Relaxed structures: Co3Pt5GeSi7

The amount of Al in Co3Pt5GeSi7 was varied, by putting it in place of one Si atom (site 5 of 7) in cells of 32 and 16 atoms. In each cell the atoms and the lattice relaxed.

Co3Pt5GeSi7 (Pm), relaxed in PBEsol (VASP):
{"group": "Pm", "cell": {"a": 7.934, "b": 3.493, "c": 7.963, "beta": 95.78}, "sites": [["Co", "1a", 0.1028, 0, 0.9022], ["Co", "1b", 0.0997, 0.5, 0.4001], ["Co", "1b", 0.5908, 0.5, 0.8977], ["Ge", "1a", 0.7913, 0, 0.8823], ["Pt", "1a", 0.4042, 0, 0.0934], ["Pt", "1a", 0.5987, 0, 0.4022], ["Pt", "1a", 0.914, 0, 0.5984], ["Pt", "1b", 0.3962, 0.5, 0.595], ["Pt", "1b", 0.9031, 0.5, 0.0986], ["Si", "1a", 0.2827, 0, 0.3773], ["Si", "1a", 0.375, 0, 0.7999], ["Si", "1a", 0.9031, 0, 0.3043], ["Si", "1b", 0.12, 0.5, 0.7105], ["Si", "1b", 0.1988, 0.5, 0.1173], ["Si", "1b", 0.6204, 0.5, 0.1901], ["Si", "1b", 0.6992, 0.5, 0.6306]]}

Al substituting for Si (site 5 of 7) in Co3Pt5GeSi7 (Pm), 7.14% Al, relaxed in r2SCAN (VASP):
32
Lattice="0 -7.0282 0 7.9845 0 -0.2375 -0.6637 3.5141 7.9795" pbc="T T T"
Pt 7.09 -5.271 0.609
Pt 3.172 -3.439 0.647
Pt 7.13 -1.757 0.607
Pt 3.172 -0.075 0.647
Al 1.529 -5.271 0.832
Si 1.486 -1.757 0.936
Si 4.766 -5.271 1.351
Si 4.86 -1.757 1.394
Si 7.036 -3.529 2.228
Si 7.036 0.015 2.228
Si 2.018 -3.524 2.924
Si 2.018 0.009 2.924
Pt 4.513 -3.522 3.056
Pt 4.513 0.008 3.056
Co 0.535 -5.271 3.199
Co 0.554 -1.757 3.159
Pt 6.873 -3.485 4.557
Pt 6.873 -0.029 4.557
Pt 2.74 -1.757 4.697
Pt 2.785 1.757 4.682
Si 5.133 -1.757 4.868
Si 5.179 1.757 4.871
Si 0.49 1.757 5.572
Si 0.481 -1.757 5.691
Si 2.431 -3.527 6.302
Si 2.431 0.013 6.302
Ge 5.755 -3.506 6.848
Ge 5.755 -0.008 6.848
Co 4.137 -1.757 7.022
Co 4.189 1.757 7.009
Co 0.228 -3.597 7.126
Co 0.228 0.083 7.126

Al substituting for Si (site 5 of 7) in Co3Pt5GeSi7 (Pm), 7.14% Al, relaxed in PBEsol (VASP):
32
Lattice="0 -7.0067 0 7.9462 0 -0.2187 -0.6427 3.5033 7.9459" pbc="T T T"
Pt 7.063 -5.255 0.602
Pt 7.1 -1.752 0.598
Pt 3.175 -3.427 0.66
Pt 3.175 -0.076 0.66
Al 1.532 -5.255 0.816
Si 1.485 -1.752 0.918
Si 4.752 -5.255 1.364
Si 4.845 -1.752 1.406
Si 7.011 -3.517 2.225
Si 7.011 0.014 2.225
Si 2.004 -3.512 2.925
Si 2.004 0.009 2.925
Pt 4.501 -3.512 3.07
Pt 4.501 0.008 3.07
Co 0.52 -5.255 3.19
Co 0.539 -1.752 3.152
Pt 6.863 -3.471 4.556
Pt 6.863 -0.032 4.556
Pt 2.78 1.752 4.646
Pt 2.735 -1.752 4.664
Si 5.121 -1.752 4.853
Si 5.171 1.752 4.855
Si 0.493 1.752 5.553
Si 0.486 -1.752 5.681
Si 2.457 -3.517 6.283
Si 2.457 0.014 6.283
Ge 5.731 -3.496 6.837
Ge 5.731 -0.007 6.837
Co 4.109 -1.752 7.002
Co 4.16 1.752 6.987
Co 0.238 -3.596 7.117
Co 0.238 0.093 7.117

Al substituting for Si (site 5 of 7) in Co3Pt5GeSi7 (Pm), 14.3% Al, relaxed in r2SCAN (VASP):
16
Lattice="0 -3.4964 0 -8.0305 0 0.2527 0.6816 0 -8.0159" pbc="T T T"
Pt -0.222 -1.748 -7.154
Pt -4.134 0 -7.122
Al -5.839 -1.748 -6.875
Si -2.51 -1.748 -6.394
Si -0.254 0 -5.531
Si -5.317 0 -4.839
Pt -2.819 0 -4.701
Co -6.813 -1.748 -4.537
Pt -0.461 0 -3.204
Pt -4.58 -1.748 -3.046
Si -2.182 -1.748 -2.881
Si -6.87 -1.748 -2.118
Si -4.934 0 -1.428
Ge -1.56 0 -0.904
Co -3.161 -1.748 -0.731
Co -7.134 0 -0.639

Al substituting for Si (site 5 of 7) in Co3Pt5GeSi7 (Pm), 14.3% Al, relaxed in PBEsol (VASP):
16
Lattice="0 -3.4906 0 -7.9861 0 0.2387 0.665 0 -7.9784" pbc="T T T"
Pt -0.229 -1.745 -7.142
Pt -4.105 0 -7.087
Al -5.811 -1.745 -6.867
Si -2.502 -1.745 -6.361
Si -0.259 0 -5.516
Si -5.306 0 -4.816
Pt -2.807 0 -4.668
Co -6.804 -1.745 -4.526
Pt -0.454 0 -3.187
Pt -4.563 -1.745 -3.063
Si -2.171 -1.745 -2.878
Si -6.843 -1.745 -2.114
Si -4.884 0 -1.429
Ge -1.563 0 -0.897
Co -3.169 -1.745 -0.736
Co -7.099 0 -0.632
